Relaxed structures: Cu2ZnGeS4

In Cu2ZnGeS4, one Zn atom in 4 was replaced by Sn, Pt or Pb. All runs used one cell of 32 atoms, in which the atoms and the lattice relaxed.

Cu2ZnGeS4 (I-42m), relaxed in CAM-B3LYP+SOC:
{"group": "I-42m", "cell": {"a": 5.318, "c": 10.827}, "sites": [["Cu", "4d", 0, 0.5, 0.25], ["Ge", "2b", 0, 0, 0.5], ["S", "8i", 0.2395, 0.2395, 0.377], ["Zn", "2a", 0, 0, 0]]}

Sn substituting for Zn in Cu2ZnGeS4 (I-42m), 1 in 4, relaxed in r2SCAN:
32
Lattice="5.3753 -5.3753 0 5.3546 5.3546 -0.0971 -5.4598 -0.0845 10.6293" pbc="T T T"
Ge 2.578 2.578 0.062
S 6.81 1.435 1.194
S 4.023 -1.353 1.309
S 1.238 1.238 1.295
S 3.571 3.571 1.788
Cu 5.337 -2.739 2.603
Cu 2.637 -0.039 2.603
Cu 7.929 0.049 2.606
Cu 5.424 2.553 2.606
S 4.042 -4.077 3.929
S 1.298 -1.333 3.929
S 6.582 -1.326 3.94
S 4.05 1.207 3.94
Ge -0.021 -0.021 5.225
Zn 2.642 2.641 5.208
Zn 2.64 -2.736 5.291
Ge 5.283 -0.092 5.296
S -1.288 -1.288 6.573
S 1.253 1.253 6.577
S 1.271 -4.104 6.652
S 4.004 -1.371 6.664
Cu 0.06 -2.609 7.87
Cu 2.611 -0.043 7.907
Cu -2.609 0.059 7.87
Cu -0.043 2.611 7.907
S 3.9 1.534 8.972
S 1.534 3.9 8.972
S 1.382 -1.426 9.296
S -1.426 1.382 9.296
Sn 4.915 -0.461 10.406
Ge -2.693 -2.693 10.546
Zn -0.07 -0.07 10.574

Sn substituting for Zn in Cu2ZnGeS4 (I-42m), 1 in 4, relaxed in PBEsol:
32
Lattice="5.3448 -5.3448 0 5.32 5.32 -0.0937 -5.4242 -0.0794 10.5279" pbc="T T T"
Ge 2.551 2.551 0.053
S 6.754 1.409 1.205
S 4.008 -1.337 1.323
S 1.208 1.208 1.295
S 3.531 3.531 1.815
Cu 5.318 -2.722 2.572
Cu 2.623 -0.027 2.572
Cu 7.898 0.055 2.58
Cu 5.4 2.553 2.58
S 4.019 -4.033 3.875
S 1.312 -1.326 3.875
S 6.564 -1.324 3.875
S 4.021 1.219 3.875
Zn 2.626 -2.719 5.243
Ge 5.248 -0.097 5.239
Ge -0.016 -0.016 5.179
Zn 2.627 2.626 5.155
S -1.289 -1.289 6.53
S 1.261 1.261 6.539
S 1.273 -4.071 6.602
S 3.971 -1.374 6.623
Cu 0.062 -2.593 7.793
Cu 2.607 -0.035 7.837
Cu -2.593 0.062 7.793
Cu -0.035 2.607 7.837
S 3.894 1.516 8.881
S 1.516 3.894 8.881
S 1.37 -1.4 9.184
S -1.4 1.37 9.184
Sn 4.845 -0.5 10.316
Ge -2.675 -2.675 10.454
Zn -0.073 -0.074 10.472

Sn substituting for Zn in Cu2ZnGeS4 (I-42m), 1 in 4, relaxed in CAM-B3LYP+SOC:
32
Lattice="5.4151 -5.4151 0 5.4076 5.4076 -0.0889 -5.4972 -0.0822 10.8217" pbc="T T T"
Ge 2.617 2.617 0.07
S 6.895 1.48 1.172
S 4.038 -1.377 1.282
S 1.287 1.287 1.283
S 3.6 3.6 1.768
Cu 5.372 -2.743 2.665
Cu 2.672 -0.043 2.665
Cu 8.006 0.061 2.655
Cu 5.476 2.59 2.655
S 4.088 -4.128 4.043
S 1.287 -1.327 4.043
S 6.63 -1.311 4.059
S 4.104 1.214 4.059
Ge -0.022 -0.023 5.328
Zn 2.674 2.673 5.315
Zn 2.667 -2.748 5.389
Ge 5.345 -0.07 5.396
S 1.269 -4.147 6.734
S 4.065 -1.351 6.737
S -1.287 -1.287 6.662
S 1.252 1.252 6.654
Cu 0.053 -2.635 8.023
Cu 2.629 -0.046 8.043
Cu -2.635 0.053 8.023
Cu -0.045 2.629 8.043
S 3.914 1.553 9.186
S 1.553 3.914 9.186
S 1.407 -1.463 9.516
S -1.463 1.407 9.516
Sn 5.03 -0.385 10.631
Ge -2.712 -2.712 10.73
Zn -0.055 -0.055 10.771

Pt substituting for Zn in Cu2ZnGeS4 (I-42m), 1 in 4, relaxed in r2SCAN:
{"group": "I-4m2", "cell": {"a": 7.494, "c": 21.14}, "sites": [["Cu", "16j", 0.2474, 0.2508, 0.8757], ["Ge", "4e", 0, 0, 0.2495], ["Ge", "4f", 0, 0.5, 0.5016], ["Pt", "2a", 0, 0, 0], ["S", "8i", 0, 0.2419, 0.6863], ["S", "8i", 0, 0.2429, 0.1859], ["S", "8i", 0, 0.2563, 0.9362], ["S", "8i", 0, 0.2582, 0.4369], ["Zn", "2b", 0, 0, 0.5], ["Zn", "2c", 0, 0.5, 0.25], ["Zn", "2d", 0, 0.5, 0.75]]}

Pt substituting for Zn in Cu2ZnGeS4 (I-42m), 1 in 4, relaxed in PBEsol:
{"group": "I-4m2", "cell": {"a": 7.456, "c": 20.95}, "sites": [["Cu", "16j", 0.2483, 0.2507, 0.8755], ["Ge", "4e", 0, 0, 0.2496], ["Ge", "4f", 0, 0.5, 0.502], ["Pt", "2a", 0, 0, 0], ["S", "8i", 0, 0.244, 0.6852], ["S", "8i", 0, 0.2449, 0.185], ["S", "8i", 0, 0.2531, 0.9353], ["S", "8i", 0, 0.2566, 0.4362], ["Zn", "2b", 0, 0, 0.5], ["Zn", "2c", 0, 0.5, 0.25], ["Zn", "2d", 0, 0.5, 0.75]]}

Pb substituting for Zn in Cu2ZnGeS4 (I-42m), 1 in 4, relaxed in r2SCAN:
{"group": "I-4m2", "cell": {"a": 7.653, "c": 21.053}, "sites": [["Cu", "16j", 0.2367, 0.2479, 0.3728], ["Ge", "4e", 0, 0, 0.2462], ["Ge", "4f", 0, 0.5, 0.5058], ["Pb", "2a", 0, 0, 0], ["S", "8i", 0, 0.2348, 0.6897], ["S", "8i", 0, 0.2454, 0.1852], ["S", "8i", 0, 0.2613, 0.4393], ["S", "8i", 0, 0.2868, 0.9224], ["Zn", "2b", 0, 0, 0.5], ["Zn", "2c", 0, 0.5, 0.25], ["Zn", "2d", 0, 0.5, 0.75]]}

Pb substituting for Zn in Cu2ZnGeS4 (I-42m), 1 in 4, relaxed in PBEsol:
{"group": "I-4m2", "cell": {"a": 7.606, "c": 20.886}, "sites": [["Cu", "16j", 0.2371, 0.2479, 0.3726], ["Ge", "4e", 0, 0, 0.2463], ["Ge", "4f", 0, 0.5, 0.5052], ["Pb", "2a", 0, 0, 0], ["S", "8i", 0, 0.2368, 0.6887], ["S", "8i", 0, 0.2474, 0.1844], ["S", "8i", 0, 0.2589, 0.4381], ["S", "8i", 0, 0.2859, 0.9215], ["Zn", "2b", 0, 0, 0.5], ["Zn", "2c", 0, 0.5, 0.25], ["Zn", "2d", 0, 0.5, 0.75]]}

Pb substituting for Zn in Cu2ZnGeS4 (I-42m), 1 in 4, relaxed in CAM-B3LYP+SOC:
{"group": "I-4m2", "cell": {"a": 7.712, "c": 21.445}, "sites": [["Cu", "16j", 0.2375, 0.2483, 0.373], ["Ge", "4e", 0, 0, 0.2468], ["Ge", "4f", 0, 0.5, 0.5055], ["Pb", "2a", 0, 0, 0], ["S", "8i", 0, 0.2329, 0.6912], ["S", "8i", 0, 0.2416, 0.1874], ["S", "8i", 0, 0.2651, 0.4414], ["S", "8i", 0, 0.2879, 0.9255], ["Zn", "2b", 0, 0, 0.5], ["Zn", "2c", 0, 0.5, 0.25], ["Zn", "2d", 0, 0.5, 0.75]]}
